Trigonal Mo2S2TeSe from first principles

Mo2S2TeSe was derived from MoSSe (R3m; itself made from MoS2 by substitution) by making a 1 + 1 superlattice of Se and Te (0001) planes.

We optimised the atoms and lattice with plane-wave PBE+D3(BJ), keeping the symmetry. For comparison we relaxed it with the machine-learned potential PET-OMat-S+D3(BJ) and r2SCAN+rVV10.

Computing times, on virtual CPUs of a shared Intel Xeon (Granite Rapids) server
Method | k-points | One run
PBE+D3(BJ) | 6×6×6 | 55 s on 1 CPU
r2SCAN+rVV10 | 6×6×6 | 55 s on 1 CPU
PET-OMat-S+D3(BJ) | n/a | under 1 s on 1 CPU
One run is the wall time to compute the 6-atom cell from scratch, at fixed geometry with those k-points, plus any analysis of its bands, orbitals and charges, which differs between methods.

Spin-orbit coupling is left out of the properties listed below, though the crystal holds Te. The formation energy's elemental references include the S8 molecule. In PBE+D3(BJ), the conduction edge lies off the points of symmetry and was only roughly located, which at times puts the electron mass 10% or more off.

Property | PBE+D3(BJ) | PET-OMat-S+D3(BJ) | r2SCAN+rVV10
Band gap (eV) | 0.41 | n/a | 0.56
Formation energy (eV/atom) | −0.710 | −0.713 | −0.757
Volume per atom (Å³) | 19.38 | 19.41 | 20.34
Bulk modulus (GPa) | 60 | 58 | 53
Harmonic-mean electron mass (m_e) | 0.540 | n/a | 0.654

In PBE+D3(BJ) the gap is indirect; the valence edge is mainly Mo d and S p; the conduction edge is mainly Mo d.

At 0 K, PBE+D3(BJ) finds no imaginary vibration at the zone centre.

The crystal is trigonal (R3m). Its primitive cell in JSON:
{"lattice_angstrom": [[1.6355, -2.8327, 0.0], [-3.271, 0.0, 0.0], [1.6355, -0.9442, -12.5484]], "species": ["S", "S", "Te", "Se", "Mo", "Mo"], "fractional": [[0.7062, 0.2938, 0.8813], [0.2121, 0.7879, 0.3637], [0.1211, 0.8789, 0.6367], [0.6212, 0.3788, 0.1363], [0.9995, 0.0005, 0.0015], [0.5058, 0.4942, 0.4825]]}